Crystal record: MgAuBi (P4/nmm)

This crystal was derived from MgCuBi (P4/nmm; itself made from MgCuAs by substitution) by replacing Cu by Au.

Method
We optimised the atoms and lattice with plane-wave PBEsol in VASP, keeping the symmetry. For comparison we relaxed it with the machine-learned potential PET-OMat-S.

Computing times, on virtual CPUs of a shared Intel Xeon (Granite Rapids) server
Method | k-points | One run
PBEsol (VASP) | 8×8×5 | not given
r2SCAN+D4+SOC (our DFT code) | 8×8×5 | 4 min on 2 CPUs
PET-OMat-S | n/a | under 1 s on 1 CPU
One run is the wall time to compute the 6-atom cell from scratch, at fixed geometry with those k-points, plus any analysis of its bands, orbitals and charges, which differs between methods.

A machine-learned potential finds that this structure, once disturbed, distorts and gains at least 37 meV per atom. The density of states is a broadened average over interpolated bands, and can be 20% or more from the value at the Fermi level itself.

Properties
Method | Formation energy (eV/atom) | Volume per atom (Å³) | Density of states at E_F (states/eV per atom)
PBEsol | −0.238 | 23.46 | 0.24
PET-OMat-S | −0.198 | 24.73 | n/a

It has no band gap in PBEsol.

Stability
At 0 K, PET-OMat-S finds it unstable, with imaginary vibration at the zone centre (down to 38i cm⁻¹).

Structure
The crystal is tetragonal (P4/nmm). Its primitive cell in JSON:
{"lattice_angstrom": [[4.707, 0.0, 0.0], [0.0, 4.707, 0.0], [0.0, 0.0, 6.3541]], "species": ["Mg", "Mg", "Au", "Au", "Bi", "Bi"], "fractional": [[0.0, 0.5, 0.2312], [0.5, 0.0, 0.7688], [0.5, 0.5, 0.0], [0.0, 0.0, 0.0], [0.0, 0.5, 0.7036], [0.5, 0.0, 0.2964]]}